Relaxed structures: Pb7Se3Te4

A uniaxial stress strained Pb7Se3Te4 along [0001]. Positive strain is tensile. Indices refer to the conventional cell of the ordered crystal (R-3m). On the cubic axes of the simpler crystal in which Se and Te aren't told apart, [0001] is of the type <111>. The atoms and the rest of the lattice relaxed, so that the only stress is the imposed one.

Pb7Se3Te4 (R-3m), relaxed in r2SCAN (VASP):
{"group": "R-3m", "cell": {"a": 4.513, "c": 77.295}, "sites": [["Pb", "3b", 0, 0, 0.5], ["Pb", "6c", 0, 0, 0.0724], ["Pb", "6c", 0, 0, 0.2169], ["Pb", "6c", 0, 0, 0.3554], ["Se", "3a", 0, 0, 0], ["Se", "6c", 0, 0, 0.4278], ["Te", "6c", 0, 0, 0.1416], ["Te", "6c", 0, 0, 0.2861]]}

Pb7Se3Te4 (R-3m), relaxed in PBEsol (VASP):
{"group": "R-3m", "cell": {"a": 4.452, "c": 76.268}, "sites": [["Pb", "3b", 0, 0, 0.5], ["Pb", "6c", 0, 0, 0.0724], ["Pb", "6c", 0, 0, 0.2169], ["Pb", "6c", 0, 0, 0.3553], ["Se", "3a", 0, 0, 0], ["Se", "6c", 0, 0, 0.4278], ["Te", "6c", 0, 0, 0.1416], ["Te", "6c", 0, 0, 0.2861]]}

Pb7Se3Te4 (R-3m), relaxed in SCAN (VASP):
{"group": "R-3m", "cell": {"a": 4.49, "c": 76.917}, "sites": [["Pb", "3b", 0, 0, 0.5], ["Pb", "6c", 0, 0, 0.0724], ["Pb", "6c", 0, 0, 0.2169], ["Pb", "6c", 0, 0, 0.3554], ["Se", "3a", 0, 0, 0], ["Se", "6c", 0, 0, 0.4278], ["Te", "6c", 0, 0, 0.1416], ["Te", "6c", 0, 0, 0.2861]]}

Pb7Se3Te4 (R-3m), -1.6% uniaxial strain along [0001], relaxed in r2SCAN (VASP):
{"group": "R-3m", "cell": {"a": 4.538, "c": 76.058}, "sites": [["Pb", "3a", 0, 0, 0], ["Pb", "6c", 0, 0, 0.1446], ["Pb", "6c", 0, 0, 0.2831], ["Pb", "6c", 0, 0, 0.4276], ["Se", "3b", 0, 0, 0.5], ["Se", "6c", 0, 0, 0.0722], ["Te", "6c", 0, 0, 0.2139], ["Te", "6c", 0, 0, 0.3584]]}

Pb7Se3Te4 (R-3m), -1.6% uniaxial strain along [0001], relaxed in PBEsol (VASP):
{"group": "R-3m", "cell": {"a": 4.478, "c": 75.05}, "sites": [["Pb", "3b", 0, 0, 0.5], ["Pb", "6c", 0, 0, 0.0724], ["Pb", "6c", 0, 0, 0.217], ["Pb", "6c", 0, 0, 0.3553], ["Se", "3a", 0, 0, 0], ["Se", "6c", 0, 0, 0.4278], ["Te", "6c", 0, 0, 0.1416], ["Te", "6c", 0, 0, 0.2861]]}

Pb7Se3Te4 (R-3m), -0.8% uniaxial strain along [0001], relaxed in r2SCAN (VASP):
{"group": "R-3m", "cell": {"a": 4.526, "c": 76.677}, "sites": [["Pb", "3a", 0, 0, 0], ["Pb", "6c", 0, 0, 0.1446], ["Pb", "6c", 0, 0, 0.2831], ["Pb", "6c", 0, 0, 0.4276], ["Se", "3b", 0, 0, 0.5], ["Se", "6c", 0, 0, 0.0722], ["Te", "6c", 0, 0, 0.2139], ["Te", "6c", 0, 0, 0.3584]]}

Pb7Se3Te4 (R-3m), -0.8% uniaxial strain along [0001], relaxed in PBEsol (VASP):
{"group": "R-3m", "cell": {"a": 4.465, "c": 75.66}, "sites": [["Pb", "3a", 0, 0, 0], ["Pb", "6c", 0, 0, 0.1447], ["Pb", "6c", 0, 0, 0.283], ["Pb", "6c", 0, 0, 0.4276], ["Se", "3b", 0, 0, 0.5], ["Se", "6c", 0, 0, 0.0722], ["Te", "6c", 0, 0, 0.2139], ["Te", "6c", 0, 0, 0.3584]]}

Pb7Se3Te4 (R-3m), +0.8% uniaxial strain along [0001], relaxed in r2SCAN (VASP):
{"group": "R-3m", "cell": {"a": 4.501, "c": 77.914}, "sites": [["Pb", "3a", 0, 0, 0], ["Pb", "6c", 0, 0, 0.1446], ["Pb", "6c", 0, 0, 0.2832], ["Pb", "6c", 0, 0, 0.4277], ["Se", "3b", 0, 0, 0.5], ["Se", "6c", 0, 0, 0.0722], ["Te", "6c", 0, 0, 0.2139], ["Te", "6c", 0, 0, 0.3584]]}

Pb7Se3Te4 (R-3m), +0.8% uniaxial strain along [0001], relaxed in PBEsol (VASP):
{"group": "R-3m", "cell": {"a": 4.44, "c": 76.881}, "sites": [["Pb", "3b", 0, 0, 0.5], ["Pb", "6c", 0, 0, 0.0724], ["Pb", "6c", 0, 0, 0.2169], ["Pb", "6c", 0, 0, 0.3554], ["Se", "3a", 0, 0, 0], ["Se", "6c", 0, 0, 0.4278], ["Te", "6c", 0, 0, 0.1416], ["Te", "6c", 0, 0, 0.2861]]}

Pb7Se3Te4 (R-3m), +1.6% uniaxial strain along [0001], relaxed in r2SCAN (VASP):
{"group": "R-3m", "cell": {"a": 4.49, "c": 78.532}, "sites": [["Pb", "3a", 0, 0, 0], ["Pb", "6c", 0, 0, 0.1446], ["Pb", "6c", 0, 0, 0.2832], ["Pb", "6c", 0, 0, 0.4277], ["Se", "3b", 0, 0, 0.5], ["Se", "6c", 0, 0, 0.0722], ["Te", "6c", 0, 0, 0.2139], ["Te", "6c", 0, 0, 0.3584]]}

Pb7Se3Te4 (R-3m), +1.6% uniaxial strain along [0001], relaxed in PBEsol (VASP):
{"group": "R-3m", "cell": {"a": 4.428, "c": 77.491}, "sites": [["Pb", "3a", 0, 0, 0], ["Pb", "6c", 0, 0, 0.1446], ["Pb", "6c", 0, 0, 0.2831], ["Pb", "6c", 0, 0, 0.4276], ["Se", "3b", 0, 0, 0.5], ["Se", "6c", 0, 0, 0.0722], ["Te", "6c", 0, 0, 0.2139], ["Te", "6c", 0, 0, 0.3584]]}

Pb7Se3Te4 (R-3m), +1.6% uniaxial strain along [0001], relaxed in SCAN (VASP):
{"group": "R-3m", "cell": {"a": 4.466, "c": 78.13}, "sites": [["Pb", "3b", 0, 0, 0.5], ["Pb", "6c", 0, 0, 0.0723], ["Pb", "6c", 0, 0, 0.2168], ["Pb", "6c", 0, 0, 0.3554], ["Se", "3a", 0, 0, 0], ["Se", "6c", 0, 0, 0.4278], ["Te", "6c", 0, 0, 0.1416], ["Te", "6c", 0, 0, 0.2861]]}

Pb7Se3Te4 (R-3m), +1.6% uniaxial strain along [0001], other dimensions held, relaxed in r2SCAN (VASP):
{"group": "R-3m", "cell": {"a": 4.513, "c": 78.532}, "sites": [["Pb", "3b", 0, 0, 0.5], ["Pb", "6c", 0, 0, 0.0723], ["Pb", "6c", 0, 0, 0.2168], ["Pb", "6c", 0, 0, 0.3554], ["Se", "3a", 0, 0, 0], ["Se", "6c", 0, 0, 0.4278], ["Te", "6c", 0, 0, 0.1416], ["Te", "6c", 0, 0, 0.2861]]}

Pb7Se3Te4 (R-3m), +1.6% uniaxial strain along [0001], other dimensions held, relaxed in PBEsol (VASP):
{"group": "R-3m", "cell": {"a": 4.452, "c": 77.491}, "sites": [["Pb", "3a", 0, 0, 0], ["Pb", "6c", 0, 0, 0.1446], ["Pb", "6c", 0, 0, 0.2831], ["Pb", "6c", 0, 0, 0.4277], ["Se", "3b", 0, 0, 0.5], ["Se", "6c", 0, 0, 0.0722], ["Te", "6c", 0, 0, 0.2139], ["Te", "6c", 0, 0, 0.3584]]}
